Relaxed structures: PtN2

In PtN2, one N atom in 16 was replaced by Be, F or Ge. All runs used one cell of 24 atoms, in which the atoms and the lattice relaxed.

PtN2 (Pa-3), relaxed in r2SCAN+D3(BJ)-ATM:
{"group": "Pa-3", "cell": {"a": 4.812}, "sites": [["N", "8c", 0.085, 0.585, 0.915], ["Pt", "4a", 0, 0, 0]]}

Be substituting for N in PtN2 (Pa-3), 1 in 16, relaxed in r2SCAN:
{"group": "R3", "cell": {"a": 6.9, "c": 16.821}, "sites": [["Be", "3a", 0, 0, 0.7859], ["N", "3a", 0, 0, 0.2172], ["N", "3a", 0, 0, 0.2939], ["N", "3a", 0, 0, 0.6956], ["N", "9b", 0.0542, 0.7784, 0.0704], ["N", "9b", 0.0547, 0.6111, 0.2357], ["N", "9b", 0.1102, 0.3877, 0.0979], ["N", "9b", 0.1114, 0.3894, 0.5976], ["Pt", "3a", 0, 0, 0.001], ["Pt", "3a", 0, 0, 0.4997], ["Pt", "9b", 0.1666, 0.3345, 0.8349], ["Pt", "9b", 0.1676, 0.8321, 0.3325]]}

Be substituting for N in PtN2 (Pa-3), 1 in 16, relaxed in PBEsol:
{"group": "R3", "cell": {"a": 6.865, "c": 16.73}, "sites": [["Be", "3a", 0, 0, 0.7858], ["N", "3a", 0, 0, 0.2163], ["N", "3a", 0, 0, 0.2944], ["N", "3a", 0, 0, 0.695], ["N", "9b", 0.0538, 0.7781, 0.0703], ["N", "9b", 0.055, 0.6116, 0.2357], ["N", "9b", 0.11, 0.3879, 0.098], ["N", "9b", 0.1112, 0.3897, 0.5977], ["Pt", "3a", 0, 0, 0.0009], ["Pt", "3a", 0, 0, 0.4998], ["Pt", "9b", 0.1671, 0.3356, 0.835], ["Pt", "9b", 0.1673, 0.8324, 0.3326]]}

Be substituting for N in PtN2 (Pa-3), 1 in 16, relaxed in r2SCAN+D3(BJ)-ATM:
{"group": "R3", "cell": {"a": 6.887, "c": 16.789}, "sites": [["Be", "3a", 0, 0, 0.7859], ["N", "3a", 0, 0, 0.217], ["N", "3a", 0, 0, 0.2939], ["N", "3a", 0, 0, 0.6956], ["N", "9b", 0.0541, 0.7783, 0.0704], ["N", "9b", 0.0548, 0.6113, 0.2357], ["N", "9b", 0.1101, 0.3878, 0.0979], ["N", "9b", 0.1113, 0.3896, 0.5977], ["Pt", "3a", 0, 0, 0.001], ["Pt", "3a", 0, 0, 0.4998], ["Pt", "9b", 0.1665, 0.3344, 0.8349], ["Pt", "9b", 0.1676, 0.8322, 0.3325]]}

F substituting for N in PtN2 (Pa-3), 1 in 16, spin-polarized, relaxed in r2SCAN:
{"group": "R3", "cell": {"a": 6.897, "c": 16.754}, "sites": [["F", "3a", 0, 0, 0.8125], ["N", "3a", 0, 0, 0.2094], ["N", "3a", 0, 0, 0.2948], ["N", "3a", 0, 0, 0.6845], ["N", "9b", 0.0541, 0.7785, 0.0692], ["N", "9b", 0.0547, 0.777, 0.5682], ["N", "9b", 0.1102, 0.3874, 0.0974], ["N", "9b", 0.111, 0.3881, 0.5975], ["Pt", "3a", 0, 0, 0.0001], ["Pt", "3a", 0, 0, 0.4988], ["Pt", "9b", 0.1683, 0.8317, 0.3323], ["Pt", "9b", 0.1708, 0.3443, 0.8354]]}

F substituting for N in PtN2 (Pa-3), 1 in 16, spin-polarized, relaxed in PBEsol:
{"group": "R3", "cell": {"a": 6.863, "c": 16.667}, "sites": [["F", "3a", 0, 0, 0.1866], ["N", "3a", 0, 0, 0.3149], ["N", "3a", 0, 0, 0.7051], ["N", "3a", 0, 0, 0.7908], ["N", "9b", 0.0542, 0.4433, 0.236], ["N", "9b", 0.0548, 0.4439, 0.7358], ["N", "9b", 0.1103, 0.7208, 0.0986], ["N", "9b", 0.1116, 0.7203, 0.5976], ["Pt", "3a", 0, 0, 0], ["Pt", "3a", 0, 0, 0.5013], ["Pt", "9b", 0.0038, 0.502, 0.001], ["Pt", "9b", 0.0112, 0.5043, 0.498]]}

F substituting for N in PtN2 (Pa-3), 1 in 16, spin-polarized, relaxed in r2SCAN+D3(BJ)-ATM:
{"group": "R3", "cell": {"a": 6.886, "c": 16.719}, "sites": [["F", "3a", 0, 0, 0.1875], ["N", "3a", 0, 0, 0.3154], ["N", "3a", 0, 0, 0.7051], ["N", "3a", 0, 0, 0.7907], ["N", "9b", 0.0542, 0.4434, 0.2359], ["N", "9b", 0.0549, 0.4442, 0.7358], ["N", "9b", 0.1102, 0.7212, 0.0985], ["N", "9b", 0.1117, 0.7206, 0.5975], ["Pt", "3a", 0, 0, 0.5012], ["Pt", "3a", 0, 0, 0.9999], ["Pt", "9b", 0.0032, 0.5016, 0.001], ["Pt", "9b", 0.0109, 0.5042, 0.498]]}

Ge substituting for N in PtN2 (Pa-3), 1 in 16, spin-polarized, relaxed in r2SCAN:
{"group": "R3", "cell": {"a": 6.991, "c": 16.912}, "sites": [["Ge", "3a", 0, 0, 0.7913], ["N", "3a", 0, 0, 0.2189], ["N", "3a", 0, 0, 0.2981], ["N", "3a", 0, 0, 0.6865], ["N", "9b", 0.0547, 0.7769, 0.5688], ["N", "9b", 0.0554, 0.78, 0.0697], ["N", "9b", 0.1106, 0.3876, 0.5977], ["N", "9b", 0.1115, 0.3865, 0.0976], ["Pt", "3a", 0, 0, 0.0003], ["Pt", "3a", 0, 0, 0.4994], ["Pt", "9b", 0.0005, 0.5005, 0.9984], ["Pt", "9b", 0.173, 0.3492, 0.8363]]}

Ge substituting for N in PtN2 (Pa-3), 1 in 16, spin-polarized, relaxed in PBEsol:
{"group": "R3", "cell": {"a": 6.961, "c": 16.805}, "sites": [["Ge", "3a", 0, 0, 0.7914], ["N", "3a", 0, 0, 0.2185], ["N", "3a", 0, 0, 0.2986], ["N", "3a", 0, 0, 0.6857], ["N", "9b", 0.0545, 0.7768, 0.5687], ["N", "9b", 0.0552, 0.7798, 0.0695], ["N", "9b", 0.1105, 0.3877, 0.5977], ["N", "9b", 0.1113, 0.3865, 0.0977], ["Pt", "3a", 0, 0, 0.0001], ["Pt", "3a", 0, 0, 0.4994], ["Pt", "9b", 0.0006, 0.5006, 0.9986], ["Pt", "9b", 0.1737, 0.3506, 0.8364]]}

Ge substituting for N in PtN2 (Pa-3), 1 in 16, spin-polarized, relaxed in r2SCAN+D3(BJ)-ATM:
{"group": "R3", "cell": {"a": 6.978, "c": 16.874}, "sites": [["Ge", "3a", 0, 0, 0.7912], ["N", "3a", 0, 0, 0.2188], ["N", "3a", 0, 0, 0.2983], ["N", "3a", 0, 0, 0.6864], ["N", "9b", 0.0545, 0.7768, 0.5687], ["N", "9b", 0.0552, 0.7799, 0.0696], ["N", "9b", 0.1105, 0.3877, 0.5978], ["N", "9b", 0.1114, 0.3866, 0.0977], ["Pt", "3a", 0, 0, 0.0003], ["Pt", "3a", 0, 0, 0.4994], ["Pt", "9b", 0.0005, 0.5006, 0.9985], ["Pt", "9b", 0.173, 0.3493, 0.8363]]}
